Relaxed structures: K2NaInBr4

In K2NaInBr4, one Na atom in 4 was replaced by Mg, Ca or Pb. All runs used one cell of 32 atoms, in which the atoms and the lattice relaxed.

K2NaInBr4 (P2/m), relaxed in r2SCAN+rVV10:
{"group": "P2/m", "cell": {"a": 7.772, "b": 4.516, "c": 7.965, "beta": 109.18}, "sites": [["Br", "2m", 0.2663, 0, 0.7694], ["Br", "2n", 0.2574, 0.5, 0.2349], ["In", "1g", 0.5, 0, 0.5], ["K", "1a", 0, 0, 0], ["K", "1f", 0, 0.5, 0.5], ["Na", "1e", 0.5, 0.5, 0]]}

Mg substituting for Na in K2NaInBr4 (P2/m), 1 in 4, spin-polarized, relaxed in r2SCAN:
{"group": "C2/m", "cell": {"a": 15.418, "b": 17.83, "c": 9.285, "beta": 121.88}, "sites": [["Br", "4i", 0.1964, 0.5, 0.168], ["Br", "4i", 0.2393, 0, 0.2248], ["Br", "8j", 0.0027, 0.3858, 0.2168], ["Br", "8j", 0.0113, 0.1293, 0.7801], ["Br", "8j", 0.2399, 0.2502, 0.2495], ["In", "8j", 0.2353, 0.1117, 0.4924], ["K", "2c", 0, 0, 0.5], ["K", "2d", 0, 0.5, 0.5], ["K", "4h", 0, 0.2545, 0.5], ["K", "8j", 0.2445, 0.3686, 0.9921], ["Mg", "2b", 0, 0.5, 0], ["Na", "2a", 0, 0, 0], ["Na", "4g", 0, 0.2512, 0]]}

Mg substituting for Na in K2NaInBr4 (P2/m), 1 in 4, spin-polarized, relaxed in PBEsol:
{"group": "C2/m", "cell": {"a": 15.256, "b": 17.884, "c": 9.108, "beta": 122.18}, "sites": [["Br", "4i", 0.202, 0.5, 0.1859], ["Br", "4i", 0.237, 0, 0.2292], ["Br", "8j", 0.0002, 0.3872, 0.7875], ["Br", "8j", 0.0062, 0.1283, 0.7735], ["Br", "8j", 0.2391, 0.2501, 0.246], ["In", "8j", 0.2435, 0.1189, 0.4958], ["K", "2c", 0, 0, 0.5], ["K", "2d", 0, 0.5, 0.5], ["K", "4h", 0, 0.253, 0.5], ["K", "8j", 0.2481, 0.3716, 0.9964], ["Mg", "2b", 0, 0.5, 0], ["Na", "2a", 0, 0, 0], ["Na", "4g", 0, 0.2504, 0]]}

Mg substituting for Na in K2NaInBr4 (P2/m), 1 in 4, spin-polarized, relaxed in r2SCAN+rVV10:
{"group": "C2/m", "cell": {"a": 15.186, "b": 17.585, "c": 9.219, "beta": 121.69}, "sites": [["Br", "4i", 0.1988, 0.5, 0.1681], ["Br", "4i", 0.2383, 0, 0.2197], ["Br", "8j", 0.0029, 0.3852, 0.2171], ["Br", "8j", 0.011, 0.1299, 0.7801], ["Br", "8j", 0.2396, 0.2502, 0.253], ["In", "8j", 0.2353, 0.1099, 0.492], ["K", "2c", 0, 0, 0.5], ["K", "2d", 0, 0.5, 0.5], ["K", "4h", 0, 0.2554, 0.5], ["K", "8j", 0.2445, 0.3669, 0.9923], ["Mg", "2b", 0, 0.5, 0], ["Na", "2a", 0, 0, 0], ["Na", "4g", 0, 0.2513, 0]]}

Ca substituting for Na in K2NaInBr4 (P2/m), 1 in 4, spin-polarized, relaxed in r2SCAN:
{"group": "C2/m", "cell": {"a": 15.382, "b": 18.259, "c": 9.234, "beta": 121.73}, "sites": [["Br", "4i", 0.221, 0.5, 0.208], ["Br", "4i", 0.2309, 0, 0.2218], ["Br", "8j", 0.0028, 0.1276, 0.7709], ["Br", "8j", 0.007, 0.3818, 0.7857], ["Br", "8j", 0.2346, 0.251, 0.237], ["Ca", "2b", 0, 0.5, 0], ["In", "8j", 0.2454, 0.123, 0.4882], ["K", "2c", 0, 0, 0.5], ["K", "2d", 0, 0.5, 0.5], ["K", "4h", 0, 0.252, 0.5], ["K", "8j", 0.2468, 0.1279, 0.9991], ["Na", "2a", 0, 0, 0], ["Na", "4g", 0, 0.2484, 0]]}

Ca substituting for Na in K2NaInBr4 (P2/m), 1 in 4, spin-polarized, relaxed in PBEsol:
{"group": "C2/m", "cell": {"a": 15.355, "b": 18.357, "c": 9.051, "beta": 123.08}, "sites": [["Br", "4i", 0.2241, 0.5, 0.2181], ["Br", "4i", 0.2355, 0, 0.2321], ["Br", "8j", 0.0005, 0.1265, 0.7662], ["Br", "8j", 0.004, 0.3831, 0.7821], ["Br", "8j", 0.2367, 0.2511, 0.2374], ["Ca", "2b", 0, 0.5, 0], ["In", "8j", 0.2469, 0.1252, 0.4912], ["K", "2c", 0, 0, 0.5], ["K", "2d", 0, 0.5, 0.5], ["K", "4h", 0, 0.2511, 0.5], ["K", "8j", 0.2472, 0.1263, 0.9997], ["Na", "2a", 0, 0, 0], ["Na", "4g", 0, 0.2476, 0]]}

Ca substituting for Na in K2NaInBr4 (P2/m), 1 in 4, spin-polarized, relaxed in r2SCAN+rVV10:
{"group": "C2/m", "cell": {"a": 15.139, "b": 18.024, "c": 9.16, "beta": 121.31}, "sites": [["Br", "4i", 0.2225, 0.5, 0.2085], ["Br", "4i", 0.2319, 0, 0.221], ["Br", "8j", 0.003, 0.1272, 0.7721], ["Br", "8j", 0.007, 0.3807, 0.7853], ["Br", "8j", 0.2341, 0.251, 0.2378], ["Ca", "2b", 0, 0.5, 0], ["In", "8j", 0.2456, 0.1223, 0.4887], ["K", "2c", 0, 0, 0.5], ["K", "2d", 0, 0.5, 0.5], ["K", "4h", 0, 0.252, 0.5], ["K", "8j", 0.2467, 0.1285, 0.9991], ["Na", "2a", 0, 0, 0], ["Na", "4g", 0, 0.2483, 0]]}

Pb substituting for Na in K2NaInBr4 (P2/m), 1 in 4, spin-polarized, relaxed in r2SCAN:
{"group": "C2/m", "cell": {"a": 15.644, "b": 18.961, "c": 9.036, "beta": 124.12}, "sites": [["Br", "4i", 0.2397, 0.5, 0.2308], ["Br", "4i", 0.2448, 0, 0.2393], ["Br", "8j", 0.0015, 0.355, 0.2384], ["Br", "8j", 0.004, 0.1194, 0.7737], ["Br", "8j", 0.24, 0.2492, 0.2405], ["In", "8j", 0.2482, 0.3729, 0.5025], ["K", "2c", 0, 0, 0.5], ["K", "2d", 0, 0.5, 0.5], ["K", "4h", 0, 0.2383, 0.5], ["K", "8j", 0.246, 0.3735, 0.9945], ["Na", "2a", 0, 0, 0], ["Na", "4g", 0, 0.2411, 0], ["Pb", "2b", 0, 0.5, 0]]}

Pb substituting for Na in K2NaInBr4 (P2/m), 1 in 4, spin-polarized, relaxed in PBEsol:
{"group": "C2/m", "cell": {"a": 15.26, "b": 18.382, "c": 9.009, "beta": 122.44}, "sites": [["Br", "4i", 0.2444, 0, 0.2464], ["Br", "4i", 0.2458, 0.5, 0.2629], ["Br", "8j", 0.0098, 0.1219, 0.7786], ["Br", "8j", 0.0129, 0.3663, 0.2449], ["Br", "8j", 0.2403, 0.2491, 0.2316], ["In", "8j", 0.241, 0.1293, 0.4864], ["K", "2c", 0, 0, 0.5], ["K", "2d", 0, 0.5, 0.5], ["K", "4h", 0, 0.2435, 0.5], ["K", "8j", 0.2398, 0.3782, 0.9946], ["Na", "2a", 0, 0, 0], ["Na", "4g", 0, 0.2427, 0], ["Pb", "2b", 0, 0.5, 0]]}

Pb substituting for Na in K2NaInBr4 (P2/m), 1 in 4, spin-polarized, relaxed in r2SCAN+rVV10:
{"group": "C2/m", "cell": {"a": 15.434, "b": 18.8, "c": 8.916, "beta": 123.84}, "sites": [["Br", "4i", 0.2411, 0.5, 0.2316], ["Br", "4i", 0.2433, 0, 0.2372], ["Br", "8j", 0.0013, 0.3552, 0.2382], ["Br", "8j", 0.0043, 0.1196, 0.7742], ["Br", "8j", 0.2396, 0.2492, 0.24], ["In", "8j", 0.2487, 0.3735, 0.5025], ["K", "2c", 0, 0, 0.5], ["K", "2d", 0, 0.5, 0.5], ["K", "4h", 0, 0.238, 0.5], ["K", "8j", 0.246, 0.3733, 0.9947], ["Na", "2a", 0, 0, 0], ["Na", "4g", 0, 0.2408, 0], ["Pb", "2b", 0, 0.5, 0]]}
